Relaxed structures: GaB12C2

In GaB12C2, every Ga atom was replaced by Mg, Al or Ti. Each began in the structure of GaB12C2, and the atoms and the lattice relaxed within its symmetry.

MgB12C2 (R-3m), unstable to distortion according to a learned potential, relaxed in PBEsol (GPAW) (doubtful):
{"group": "R-3m", "cell": {"a": 5.581, "c": 12.813}, "sites": [["B", "18h", 0.0114, 0.5057, 0.3133], ["B", "18h", 0.1096, 0.2192, 0.8879], ["C", "6c", 0, 0, 0.3488], ["Mg", "3b", 0, 0, 0.5]]}
